Relaxed structures: NbMoSe4

The Nb and Mo atoms of NbMoSe4 were arranged in different patterns on the sites that they share. All patterns used one cell of 12 atoms with 4 of these sites, and the atoms and the lattice relaxed.

NbMoSe4 (Pmmn), relaxed in r2SCAN+D3(BJ):
{"group": "Pmmn", "origin": 2, "cell": {"a": 3.385, "b": 12.823, "c": 5.861}, "sites": [["Mo", "2b", 0.25, 0.75, 0.5887], ["Nb", "2a", 0.25, 0.25, 0.9253], ["Se", "4e", 0.25, 0.1232, 0.5803], ["Se", "4e", 0.25, 0.6187, 0.9119]]}

NbMoSe4 (Pmmn), relaxed in rVV10:
{"group": "Pmmn", "origin": 2, "cell": {"a": 3.436, "b": 12.938, "c": 5.952}, "sites": [["Mo", "2b", 0.25, 0.75, 0.587], ["Nb", "2a", 0.25, 0.25, 0.9244], ["Se", "4e", 0.25, 0.1217, 0.581], ["Se", "4e", 0.25, 0.6178, 0.9115]]}

NbMoSe4 (Amm2), relaxed in r2SCAN+D3(BJ):
{"group": "Amm2", "cell": {"a": 12.896, "b": 3.382, "c": 5.856}, "sites": [["Mo", "2b", 0.5, 0, 0.4116], ["Nb", "2a", 0, 0, 0.0772], ["Se", "4c", 0.1308, 0, 0.4109], ["Se", "4c", 0.3738, 0, 0.0782]]}

NbMoSe4 (Amm2), relaxed in rVV10:
{"group": "Amm2", "cell": {"a": 13.032, "b": 3.43, "c": 5.942}, "sites": [["Mo", "2b", 0.5, 0, 0.5882], ["Nb", "2a", 0, 0, 0.923], ["Se", "4c", 0.132, 0, 0.5894], ["Se", "4c", 0.3726, 0, 0.9215]]}
